Crystal record: Mo2V2C3 (R3m)

Mo2V2C3 was derived from Ta2V2C3 (R3m; itself made from Ta4C3 by substitution) by replacing Ta by Mo.

How was it computed?
r2SCAN: meta-GGA DFT (VASP), gave the structure
PET-OMAD-S: machine-learned potential, relaxed for itself

Computing times, on virtual CPUs of a shared Intel Xeon server
Method | k-points | One run
r2SCAN (VASP) | 14×14×14 | 4 min on 8 CPUs
SCAN+rVV10 (VASP) | 14×14×14 | 6 min on 4 CPUs
revTPSS (VASP) | 14×14×14 | 7.7 min on 4 CPUs
PET-OMAD-S | n/a | under 1 s on 1 CPU
One run is the wall time to compute the 7-atom cell from scratch, at fixed geometry with those k-points, plus any analysis of its bands, orbitals and charges, which differs between methods.

The formation energy's elemental references include diamond-cubic C. The density of states is a broadened average over interpolated bands, and can be 20% or more from the value at the Fermi level itself.

Where are the atoms?
The crystal is trigonal (R3m). Its primitive cell in POSCAR format:
Mo2V2C3
1.0
1.4837 2.5698 0
-1.4837 2.5698 0
0 -1.7132 9.6368
C V Mo
3 2 2
Direct
0.4971 0.4971 0.4912
0.0069 0.0069 0.0206
0.9137 0.9137 0.741
0.3766 0.3766 0.1299
0.2046 0.2046 0.6137
0.6268 0.6268 0.8805
0.7893 0.7893 0.368

What does the calculation predict?
Method | Formation energy (eV/atom) | Volume per atom (Å³) | Bulk modulus (GPa) | Density of states at E_F (states/eV per atom)
r2SCAN | −0.353 | 10.50 | n/a | 0.58
PET-OMAD-S | −0.335 | 10.26 | 275 | n/a

It has no band gap in r2SCAN, and the states at the Fermi level are mainly V d and Mo d.

What is known of its stability?
At 0 K, PET-OMAD-S finds no imaginary vibration in a supercell of 28 atoms.